Relaxed structures: Zr6RhAl2

One point defect at a time was put into Zr6RhAl2: Al vacancy; Zr-on-Al antisite; H interstitial. The perfect cell has 27 atoms. Its lattice was held, and the atoms relaxed.

A neutral Al vacancy in Zr6RhAl2 (P-62m), 27-atom cell, relaxed in r2SCAN:
{"group": "P-6", "cell": {"a": 8.001, "c": 10.076}, "sites": [["Al", "1e", "2/3", "1/3", 0], ["Al", "2h", "1/3", "2/3", 0.3567], ["Al", "2i", "2/3", "1/3", 0.3023], ["Rh", "1b", 0, 0, 0.5], ["Rh", "2g", 0, 0, 0.1734], ["Zr", "3j", 0.2599, 0.2391, 0], ["Zr", "3k", 0.4138, 0.0252, 0.5], ["Zr", "6l", 0.0332, 0.4258, 0.1583], ["Zr", "6l", 0.2638, 0.2633, 0.3319]]}

A neutral Al vacancy in Zr6RhAl2 (P-62m), 27-atom cell, relaxed in PBEsol:
{"group": "P-6", "cell": {"a": 7.931, "c": 9.935}, "sites": [["Al", "1e", "2/3", "1/3", 0], ["Al", "2h", "1/3", "2/3", 0.3554], ["Al", "2i", "2/3", "1/3", 0.3032], ["Rh", "1b", 0, 0, 0.5], ["Rh", "2g", 0, 0, 0.1724], ["Zr", "3j", 0.2624, 0.2435, 0], ["Zr", "3k", 0.4121, 0.0242, 0.5], ["Zr", "6l", 0.0334, 0.4242, 0.1577], ["Zr", "6l", 0.2658, 0.2648, 0.3315]]}

A neutral Zr-on-Al antisite in Zr6RhAl2 (P-62m), 27-atom cell, relaxed in r2SCAN:
{"group": "P-6", "cell": {"a": 8.001, "c": 10.076}, "sites": [["Al", "1e", "2/3", "1/3", 0], ["Al", "2h", "1/3", "2/3", 0.3341], ["Al", "2i", "2/3", "1/3", 0.3356], ["Rh", "1b", 0, 0, 0.5], ["Rh", "2g", 0, 0, 0.1736], ["Zr", "1c", "1/3", "2/3", 0], ["Zr", "3j", 0.2572, 0.2487, 0], ["Zr", "3k", 0.4028, 0.0008, 0.5], ["Zr", "6l", 0.0011, 0.7387, 0.334], ["Zr", "6l", 0.404, 0.0054, 0.1707]]}

A neutral Zr-on-Al antisite in Zr6RhAl2 (P-62m), 27-atom cell, relaxed in PBEsol:
{"group": "P-6", "cell": {"a": 7.931, "c": 9.935}, "sites": [["Al", "1e", "2/3", "1/3", 0], ["Al", "2h", "1/3", "2/3", 0.3331], ["Al", "2i", "2/3", "1/3", 0.3353], ["Rh", "1b", 0, 0, 0.5], ["Rh", "2g", 0, 0, 0.1732], ["Zr", "1c", "1/3", "2/3", 0], ["Zr", "3j", 0.2596, 0.2515, 0], ["Zr", "3k", 0.0001, 0.4013, 0.5], ["Zr", "6l", 0.0006, 0.7366, 0.3341], ["Zr", "6l", 0.4019, 0.0049, 0.1698]]}

A neutral H interstitial in Zr6RhAl2 (P-62m), 27-atom cell, relaxed in r2SCAN:
28
Lattice="8.0014 0 0 -4.0007 6.9294 0 0 0 10.0762" pbc="T T T"
Zr -1.566 2.821 0
Zr 2.318 4.157 0
H 1.16 6.004 0
Zr -0.777 6.847 0
Rh -3.969 6.925 0
Al 3.991 2.295 1.615
Zr 5.934 0.009 1.707
Zr 1.039 1.786 1.679
Zr 5.025 5.125 1.682
Al -0.031 4.585 1.823
Zr 3.222 0.017 3.374
Zr 6.347 2.764 3.383
Zr 2.409 4.129 3.356
Rh -3.99 6.927 3.382
Zr 1.034 1.81 5.038
Al 3.982 2.306 5.038
Al -0.005 4.61 5.038
Zr -2.955 5.118 5.038
Zr 1.912 6.922 5.038
Zr 3.222 0.017 6.703
Zr 6.347 2.764 6.693
Zr 2.409 4.129 6.72
Rh -3.99 6.927 6.694
Al -0.031 4.585 8.253
Zr 5.934 0.009 8.369
Zr 1.039 1.786 8.397
Zr 5.025 5.125 8.394
Al 3.991 2.295 8.461

A neutral H interstitial in Zr6RhAl2 (P-62m), 27-atom cell, relaxed in PBEsol:
28
Lattice="7.9308 0 0 -3.9654 6.8683 0 0 0 9.9346" pbc="T T T"
Zr -1.55 2.787 0
Zr 2.305 4.126 0
H 1.135 5.933 0
Zr -0.783 6.789 0
Rh -3.941 6.862 0
Al 3.956 2.274 1.595
Zr 5.871 0.011 1.69
Zr 1.035 1.783 1.657
Zr 4.987 5.067 1.66
Al -0.027 4.549 1.783
Rh 0.011 -0.001 3.338
Zr 3.183 0.015 3.327
Zr 6.299 2.735 3.335
Zr 2.392 4.101 3.309
Zr 1.035 1.81 4.967
Al 3.949 2.286 4.967
Al -0.004 4.57 4.967
Zr -2.919 5.057 4.967
Zr 1.881 6.861 4.967
Rh 0.011 -0.001 6.596
Zr 3.183 0.015 6.607
Zr 6.299 2.735 6.6
Zr 2.392 4.101 6.625
Zr 5.871 0.011 8.244
Al -0.027 4.549 8.151
Zr 1.035 1.783 8.278
Al 3.956 2.274 8.339
Zr 4.987 5.067 8.275
